Relaxed structures from a DFT study of Sb on B's site in BN (P63/mmc)

They can include metastable forms and reference structures, such as a clean host or a free molecule. Learned potentials proposed many of the starting structures, and made any amorphous part.

A periodic cell (B47N48Sb, charge -4), relaxed in DD-RSH-CAM:
96
Lattice="3.7508 -6.4965 6.5286 -7.5016 0 6.5286 -5.001 -8.662 0" pbc="T T T"
B -1.291 -0.66 1.155
N -3.656 -7.957 1.265
N -0.007 -1.404 1.279
B -3.778 -4.99 1.415
N -2.5 -5.735 1.474
B -0.008 -2.825 1.486
B -1.268 -5.02 1.568
N -1.251 -3.566 1.556
N -3.744 -3.532 1.553
B -2.499 -2.828 1.576
N -2.502 -1.394 1.557
Sb -5.029 -7.237 2.907
B -3.826 -7.94 4.784
B -5.028 -5.852 4.806
B -3.763 -12.293 4.91
N -5.018 -11.56 4.911
N -2.508 -11.569 4.913
B -2.523 -10.125 4.934
N -1.259 -9.394 4.878
B -1.269 -7.934 4.926
N -0.001 -7.224 4.917
B 0.004 -5.77 4.908
N -1.256 -5.056 4.911
N 1.227 -5.049 4.931
B -6.266 -3.634 4.929
B -1.259 -3.62 4.924
N -5.01 -2.897 4.912
B -5.015 -1.455 4.924
B -7.505 -10.117 5.025
B -5.003 -10.122 5.029
N -8.762 -9.392 4.978
N -3.757 -9.43 5.011
B -8.76 -7.941 5.005
N -2.495 -7.22 4.979
B -7.511 -5.779 5.028
B -2.509 -5.788 4.965
N -3.747 -5.059 4.984
N -6.285 -5.047 5.011
B -3.759 -3.643 4.951
N -2.511 -2.897 4.957
N -7.531 -7.222 5.145
N -6.268 -9.416 5.153
B -6.253 -7.948 5.223
N -5.034 -7.244 5.407
B 2.467 -5.79 5.467
N -2.765 -14.552 7.024
B -3.758 -13.72 7.667
N -3.753 -12.241 7.812
N -1.25 -12.122 7.795
B -2.476 -11.487 7.857
B -11.222 -9.341 7.858
B -4.978 -11.531 8.036
N -9.982 -10.102 8.04
B -9.998 -7.212 7.957
N -6.246 -12.24 8.133
N -4.995 -10.078 8.149
N -2.517 -10.036 8.053
B -8.747 -9.358 8.123
B -3.752 -9.332 8.133
B -1.255 -9.335 8.115
N -8.722 -7.918 8.112
B -0.002 -7.174 8.112
N -0.006 -5.732 8.08
N -6.258 -3.569 8.119
B -4.997 -2.863 8.119
B -7.495 -11.524 8.176
N -7.493 -10.083 8.187
B -6.243 -9.357 8.195
N -6.248 -7.913 8.236
N -3.757 -7.893 8.228
N -1.255 -7.891 8.189
B -7.495 -7.189 8.179
B -5.005 -7.176 8.201
B -2.507 -7.179 8.208
N -7.505 -5.74 8.169
N -5.008 -5.733 8.226
N -2.504 -5.737 8.223
B -6.259 -5.013 8.179
B -3.756 -5.024 8.215
B -1.246 -5.022 8.16
N -3.746 -3.583 8.189
N -6.257 -13.721 11.431
B -6.264 -12.281 11.427
N -7.509 -11.56 11.381
N -5.015 -11.558 11.441
B -7.518 -10.117 11.377
B -5.012 -10.117 11.396
N -6.263 -9.397 11.361
N -3.764 -9.399 11.398
B -6.244 -7.943 11.42
B -3.77 -7.948 11.438
N -2.509 -7.227 11.445
B -7.528 -14.431 11.511
B -8.759 -12.307 11.495
N -5.004 -7.25 11.485
N -8.754 -13.723 11.561

A periodic cell (B47N48Sb, charge -1, net moment 1 μB), relaxed in HSE06:
96
Lattice="3.7508 -6.4965 6.5286 -7.5016 0 6.5286 -5.001 -8.662 0" pbc="T T T"
N -3.623 -8.023 1.177
N 0 -1.449 1.347
B -1.294 -0.738 1.256
N -2.498 -5.783 1.54
N -3.748 -3.583 1.526
B -2.503 -2.887 1.493
B -0.001 -2.882 1.513
B -1.256 -5.059 1.59
B -3.746 -5.018 1.568
N -1.25 -3.611 1.552
N -5.009 -5.628 1.671
Sb -4.957 -7.386 2.594
N 1.248 -5.049 4.833
B -3.752 -12.268 4.878
N -5.002 -11.544 4.919
N -2.503 -11.543 4.88
B -2.508 -10.098 4.945
N -8.751 -9.384 4.897
N -1.253 -9.38 4.917
B -8.751 -7.937 4.933
N 0 -7.216 4.877
B 0.001 -5.772 4.877
N -1.249 -5.05 4.931
B -6.25 -3.617 4.929
B -1.25 -3.607 4.923
N -5 -2.893 4.904
N -2.501 -2.888 4.928
B -4.999 -1.446 4.858
B -7.498 -10.102 4.956
B -5.004 -10.101 5.013
N -3.755 -9.374 5.041
B -1.251 -7.934 4.971
B -7.507 -5.778 5.013
B -3.75 -3.613 4.968
N -6.254 -9.385 5.055
B -6.243 -7.925 5.111
N -7.513 -7.214 5.056
N -2.485 -7.211 5.123
B -2.493 -5.773 5.059
N -6.249 -5.058 5.054
N -3.748 -5.054 5.096
B -3.754 -7.918 5.154
B -4.999 -5.776 5.222
N -5.005 -7.21 5.416
N -2.613 -14.494 7.702
B -11.199 -9.425 7.805
B -3.787 -13.738 7.905
N 1.224 -7.961 7.935
B -9.959 -7.249 7.939
N -9.966 -10.149 7.989
B -0.014 -7.221 8.025
N -0.043 -5.778 8.01
N -3.758 -12.277 8.081
B -2.518 -11.506 8.116
N -2.523 -10.066 8.11
B -8.734 -9.397 8.076
B -1.257 -9.371 8.105
N -8.707 -7.952 8.062
N -1.261 -7.933 8.136
B -1.269 -5.055 8.137
N -6.252 -3.61 8.137
B -4.988 -2.908 8.115
N -6.253 -12.274 8.164
B -7.496 -11.555 8.183
B -4.997 -11.555 8.152
N -7.491 -10.115 8.18
N -5.002 -10.106 8.204
B -6.247 -9.386 8.215
B -3.764 -9.363 8.184
N -6.242 -7.943 8.248
N -3.758 -7.927 8.242
B -7.482 -7.222 8.172
B -5.003 -7.21 8.244
B -2.507 -7.215 8.198
N -7.5 -5.776 8.18
N -2.513 -5.776 8.21
B -3.755 -5.057 8.233
B -6.257 -5.049 8.205
N -3.743 -3.621 8.196
N -5.008 -5.768 8.253
N -8.752 -13.713 11.339
B -3.749 -7.944 11.347
N -5 -7.221 11.336
N -2.499 -7.223 11.342
B -7.504 -14.436 11.376
N -6.25 -13.714 11.383
B -8.755 -12.273 11.384
B -6.254 -12.273 11.401
N -5.001 -11.55 11.434
N -7.504 -11.549 11.387
B -7.506 -10.105 11.399
B -5.002 -10.109 11.393
N -6.252 -9.385 11.374
N -3.749 -9.391 11.379
B -6.251 -7.94 11.364
B -4.999 -5.772 11.37

A periodic cell (B47N48Sb, charge -2), relaxed in r2SCAN+rVV10:
96
Lattice="3.7508 -6.4965 6.5286 -7.5016 0 6.5286 -5.001 -8.662 0" pbc="T T T"
N -0.009 -1.454 1.15
B -1.305 -0.749 1.158
N -2.541 -5.811 1.379
B -2.533 -2.903 1.425
B -1.294 -5.074 1.495
N -3.775 -3.611 1.527
N -1.276 -3.618 1.469
B -3.775 -5.063 1.601
N -5.003 -5.676 1.961
Sb -5.002 -7.572 2.752
B -6.213 -7.865 4.778
B -5.019 -1.419 4.834
B -3.766 -12.249 4.938
N -2.521 -11.523 4.945
B -7.506 -10.066 4.92
N -8.762 -9.359 4.86
B -8.761 -7.895 4.886
N -7.519 -7.182 4.949
N -0.014 -7.197 4.89
B -0.011 -5.751 4.898
N 1.232 -5.028 4.863
B -6.259 -3.6 4.885
N -5.007 -2.878 4.863
N -2.51 -2.862 4.945
N -5.016 -11.525 4.986
B -2.522 -10.083 5.043
N -6.258 -9.362 4.974
N -1.267 -9.36 4.983
B -1.26 -7.917 5.027
B -7.519 -5.76 4.954
N -6.256 -5.037 5.037
N -1.263 -5.03 4.96
B -3.758 -3.585 4.978
B -1.264 -3.583 4.957
B -5.024 -10.076 5.066
B -2.503 -5.751 5.126
N -3.762 -9.361 5.196
N -2.489 -7.191 5.226
B -5.004 -5.745 5.243
N -3.75 -5.02 5.157
B -3.753 -7.905 5.308
N -4.99 -7.173 5.41
N -11.011 -8.076 6.96
B -11.209 -9.387 7.561
N -2.591 -14.495 7.738
B -10.008 -7.277 7.66
N 1.203 -7.969 7.863
B -7.524 -2.878 7.943
B -3.776 -13.743 7.996
N -10.021 -10.112 8.029
B -0.029 -7.224 8.032
B -8.771 -9.388 8.102
N -8.77 -7.948 8.072
N -7.534 -5.777 8.144
N -0.046 -5.78 8.05
N -6.281 -3.603 8.123
N -6.272 -12.272 8.222
N -3.761 -12.287 8.203
B -5.01 -11.56 8.228
B -7.522 -11.549 8.25
N -7.522 -10.107 8.229
N -2.529 -10.091 8.205
B -3.776 -9.375 8.242
B -1.272 -9.384 8.161
N -1.275 -7.94 8.18
B -7.532 -7.224 8.184
B -1.282 -5.056 8.206
B -6.288 -5.046 8.206
B -5.028 -2.88 8.165
B -2.511 -11.539 8.297
N -5.021 -10.109 8.254
B -6.272 -9.383 8.254
N -6.277 -7.94 8.281
N -3.778 -7.932 8.284
B -5.031 -7.21 8.283
B -2.524 -7.214 8.266
N -5.037 -5.764 8.303
N -2.532 -5.771 8.271
B -3.781 -5.048 8.307
N -3.777 -3.604 8.272
B -5.013 -10.089 11.344
N -3.759 -9.377 11.308
B -3.746 -7.922 11.334
N -6.25 -13.677 11.41
B -6.263 -12.262 11.398
N -7.52 -11.527 11.435
N -5.011 -11.521 11.383
B -7.52 -10.092 11.426
N -6.268 -9.364 11.355
B -6.259 -7.918 11.362
N -5.013 -7.201 11.359
N -2.513 -7.221 11.381
B -4.997 -5.743 11.439
N -8.773 -13.69 11.522
B -8.77 -12.271 11.475
B -7.487 -14.43 11.906

A periodic cell (B47N48Sb, charge -1, atomic moments summing to 0.5 μB), relaxed in r2SCAN+rVV10:
96
Lattice="3.7508 -6.4965 6.5286 -7.5016 0 6.5286 -5.001 -8.662 0" pbc="T T T"
Sb -4.797 -7.116 0.654
B -1.271 -0.739 1.645
N -1.253 -3.609 1.705
B 0.001 -2.881 1.657
N -2.516 -1.457 1.714
N 0.011 -1.441 1.698
B -1.262 -5.055 1.77
B -2.505 -2.884 1.767
B -3.707 -9.401 1.872
N -3.747 -3.578 1.884
B -2.447 -7.25 2.049
N -2.498 -5.775 1.975
N -3.633 -8.009 2.136
B -3.761 -5.007 2.071
N -5.01 -5.658 2.158
B -3.753 -12.264 4.75
N -2.512 -11.539 4.685
N 1.252 -5.051 4.713
B -2.504 -10.108 4.847
B -8.76 -7.938 4.817
B -5.008 -1.448 4.809
N -5.002 -11.548 4.878
B -7.505 -10.102 4.912
B -5.001 -10.103 4.923
N -8.757 -9.384 4.854
N -6.253 -9.382 4.933
N -1.25 -9.385 4.893
B -6.251 -7.937 4.947
N -7.507 -7.22 4.905
N 0.005 -7.215 4.908
B -7.505 -5.777 4.923
B 0.006 -5.771 4.87
B -6.255 -3.613 4.93
B -1.249 -3.606 4.931
N -5.003 -2.89 4.922
N -2.501 -2.885 4.947
N -3.75 -9.385 4.954
B -3.753 -7.939 4.977
B -1.248 -7.941 4.955
N -5.002 -7.219 5.018
N -2.495 -7.217 5.014
B -5.003 -5.779 4.989
B -2.497 -5.774 5.006
N -6.257 -5.054 4.991
N -3.748 -5.052 5.02
N -1.243 -5.05 4.959
B -3.752 -3.61 4.968
N -2.619 -14.501 8.025
N -5.014 -5.773 8.049
B -3.759 -5.056 8.049
N -3.743 -3.616 8.048
N -6.248 -12.272 8.098
B -7.494 -11.553 8.088
N -7.488 -10.111 8.136
B -6.243 -9.385 8.138
N -6.242 -7.941 8.126
N -3.757 -7.929 8.113
B -5.002 -7.213 8.082
B -2.506 -7.212 8.111
N -2.512 -5.773 8.054
B -6.262 -5.052 8.104
B -1.267 -5.054 8.119
N -6.251 -3.611 8.127
B -4.989 -2.903 8.137
B -3.784 -13.722 8.162
N -3.742 -12.265 8.234
B -4.989 -11.552 8.163
N -4.999 -10.105 8.164
B -3.758 -9.366 8.197
N -1.261 -7.934 8.179
B -7.483 -7.22 8.221
B -0.011 -7.219 8.197
N -7.509 -5.775 8.188
N -0.036 -5.777 8.191
N -9.972 -10.137 8.272
N -2.519 -10.068 8.337
B -8.732 -9.394 8.262
B -1.255 -9.369 8.315
B -2.495 -11.51 8.443
N -8.702 -7.952 8.372
N -3.764 -5.057 10.884
B -5.005 -5.776 11.079
B -7.523 -14.444 11.156
N -6.256 -13.716 11.226
B -8.765 -12.282 11.153
N -7.504 -11.547 11.216
N -5 -7.219 11.227
N -2.501 -7.237 11.19
B -6.256 -12.273 11.267
B -7.504 -10.112 11.348
B -3.749 -7.949 11.261
N -5.007 -11.553 11.393
B -5.004 -10.109 11.401
N -6.252 -9.383 11.396
N -3.755 -9.387 11.4
B -6.248 -7.939 11.365
